Relaxed structures: Pd5CuIn4

Films of Pd5CuIn4 with (110) faces were cut to different thicknesses. Each has the bulk's composition, and bare surfaces. The in-plane lattice was held at the bulk's, and all atoms relaxed.

Pd5CuIn4 (P4/mmm), relaxed in PBEsol:
{"group": "P4/mmm", "cell": {"a": 3.21, "c": 15.774}, "sites": [["Cu", "1d", 0.5, 0.5, 0.5], ["In", "2h", 0.5, 0.5, 0.1051], ["In", "2h", 0.5, 0.5, 0.3152], ["Pd", "1a", 0, 0, 0], ["Pd", "2g", 0, 0, 0.2107], ["Pd", "2g", 0, 0, 0.4126]]}

The (110) surface of Pd5CuIn4 (P4/mmm), 4.5 Å film, relaxed in r2SCAN:
20
Lattice="15.8867 0 0 0 4.5664 0 0 0 15.2658" pbc="T T F"
In 4.985 0 6.299
In 10.901 0 6.299
In 1.661 0 6.378
In 14.226 0 6.378
Cu 7.943 0 6.589
Pd 0 2.283 6.615
Pd 3.335 2.283 6.632
Pd 6.455 2.283 6.64
Pd 9.431 2.283 6.64
Pd 12.552 2.283 6.632
Pd 3.335 0 8.633
Pd 6.455 0 8.626
Pd 9.431 0 8.626
Pd 12.552 0 8.633
Pd 0 0 8.651
Cu 7.943 2.283 8.677
In 1.661 2.283 8.888
In 14.226 2.283 8.888
In 4.985 2.283 8.966
In 10.901 2.283 8.966

The (110) surface of Pd5CuIn4 (P4/mmm), 4.5 Å film, relaxed in PBEsol:
20
Lattice="15.7784 0 0 0 4.5395 0 0 0 15.2658" pbc="T T F"
In 4.963 0 6.295
In 10.815 0 6.295
In 1.656 0 6.378
In 14.123 0 6.378
Cu 7.889 0 6.561
Pd 0 2.27 6.635
Pd 3.328 2.27 6.653
Pd 6.429 2.27 6.654
Pd 9.349 2.27 6.654
Pd 12.451 2.27 6.653
Pd 0 0 8.631
Pd 3.328 0 8.613
Pd 6.429 0 8.611
Pd 9.349 0 8.611
Pd 12.451 0 8.613
Cu 7.889 2.27 8.705
In 1.656 2.27 8.888
In 14.123 2.27 8.888
In 4.963 2.27 8.971
In 10.815 2.27 8.971

The (110) surface of Pd5CuIn4 (P4/mmm), 6.8 Å film, relaxed in r2SCAN:
30
Lattice="15.8867 0 0 0 4.5664 0 0 0 17.5316" pbc="T T F"
In 1.671 0 6.324
In 5.018 0 6.271
In 10.869 0 6.271
In 14.216 0 6.324
Cu 7.943 0 6.627
Pd 0 2.283 6.624
Pd 3.309 2.283 6.58
Pd 6.495 2.283 6.612
Pd 9.392 2.283 6.612
Pd 12.578 2.283 6.58
Pd 0 0 8.766
Pd 3.368 0 8.766
Pd 6.507 0 8.766
Pd 9.38 0 8.766
Pd 12.518 0 8.766
In 1.673 2.283 8.766
In 4.945 2.283 8.766
Cu 7.943 2.283 8.766
In 10.942 2.283 8.766
In 14.214 2.283 8.766
Cu 7.943 0 10.904
Pd 0 2.283 10.908
Pd 6.495 2.283 10.92
Pd 9.392 2.283 10.92
Pd 3.309 2.283 10.952
Pd 12.578 2.283 10.952
In 1.671 0 11.207
In 14.216 0 11.207
In 5.018 0 11.26
In 10.869 0 11.26

The (110) surface of Pd5CuIn4 (P4/mmm), 6.8 Å film, relaxed in PBEsol:
30
Lattice="15.7784 0 0 0 4.5395 0 0 0 17.5316" pbc="T T F"
In 1.663 0 6.341
In 4.987 0 6.286
In 10.791 0 6.286
In 14.115 0 6.341
Cu 7.889 0 6.627
Pd 0 2.27 6.639
Pd 3.296 2.27 6.595
Pd 6.461 2.27 6.62
Pd 9.318 2.27 6.62
Pd 12.483 2.27 6.595
Pd 0 0 8.766
Pd 3.349 0 8.766
Pd 6.466 0 8.766
Pd 9.312 0 8.766
Pd 12.429 0 8.766
In 1.666 2.27 8.766
In 4.919 2.27 8.766
Cu 7.889 2.27 8.766
In 10.86 2.27 8.766
In 14.112 2.27 8.766
Cu 7.889 0 10.904
Pd 0 2.27 10.892
Pd 3.296 2.27 10.937
Pd 6.461 2.27 10.912
Pd 9.318 2.27 10.912
Pd 12.483 2.27 10.937
In 1.663 0 11.191
In 4.987 0 11.246
In 10.791 0 11.246
In 14.115 0 11.191

The (110) surface of Pd5CuIn4 (P4/mmm), 9.1 Å film, relaxed in r2SCAN:
40
Lattice="15.8867 0 0 0 4.5664 0 0 0 19.7973" pbc="T T F"
In 5.022 0 6.237
In 10.865 0 6.237
In 1.652 0 6.313
In 14.235 0 6.313
Cu 7.943 0 6.632
Pd 0 2.283 6.587
Pd 3.338 2.283 6.583
Pd 6.504 2.283 6.589
Pd 9.382 2.283 6.589
Pd 12.549 2.283 6.583
In 1.666 2.283 8.734
In 14.22 2.283 8.734
Pd 0 0 8.829
Pd 3.347 0 8.774
Pd 6.529 0 8.789
Pd 9.358 0 8.789
Pd 12.539 0 8.774
In 4.977 2.283 8.754
Cu 7.943 2.283 8.766
In 10.91 2.283 8.754
In 4.977 0 11.043
Cu 7.943 0 11.031
In 10.91 0 11.043
Pd 0 2.283 10.968
Pd 3.347 2.283 11.024
Pd 6.529 2.283 11.008
Pd 9.358 2.283 11.008
Pd 12.539 2.283 11.024
In 1.666 0 11.063
In 14.22 0 11.063
Pd 0 0 13.211
Pd 3.338 0 13.214
Pd 6.504 0 13.208
Pd 9.382 0 13.208
Pd 12.549 0 13.214
Cu 7.943 2.283 13.166
In 1.652 2.283 13.484
In 14.235 2.283 13.484
In 5.022 2.283 13.56
In 10.865 2.283 13.56

The (110) surface of Pd5CuIn4 (P4/mmm), 9.1 Å film, relaxed in PBEsol:
40
Lattice="15.7784 0 0 0 4.5395 0 0 0 19.7973" pbc="T T F"
In 1.645 0 6.337
In 4.993 0 6.259
In 10.786 0 6.259
In 14.133 0 6.337
Cu 7.889 0 6.628
Pd 0 2.27 6.617
Pd 3.322 2.27 6.607
Pd 6.471 2.27 6.615
Pd 9.308 2.27 6.615
Pd 12.456 2.27 6.607
Pd 0 0 8.818
Pd 3.334 0 8.765
Pd 6.489 0 8.783
Pd 9.29 0 8.783
Pd 12.445 0 8.765
In 1.66 2.27 8.752
In 4.947 2.27 8.769
Cu 7.889 2.27 8.788
In 10.831 2.27 8.769
In 14.119 2.27 8.752
In 1.66 0 11.045
In 4.947 0 11.028
Cu 7.889 0 11.009
In 10.831 0 11.028
In 14.119 0 11.045
Pd 0 2.27 10.979
Pd 3.334 2.27 11.033
Pd 6.489 2.27 11.014
Pd 9.29 2.27 11.014
Pd 12.445 2.27 11.033
Pd 0 0 13.18
Pd 3.322 0 13.19
Pd 6.471 0 13.182
Pd 9.308 0 13.182
Pd 12.456 0 13.19
Cu 7.889 2.27 13.17
In 1.645 2.27 13.46
In 4.993 2.27 13.538
In 10.786 2.27 13.538
In 14.133 2.27 13.46
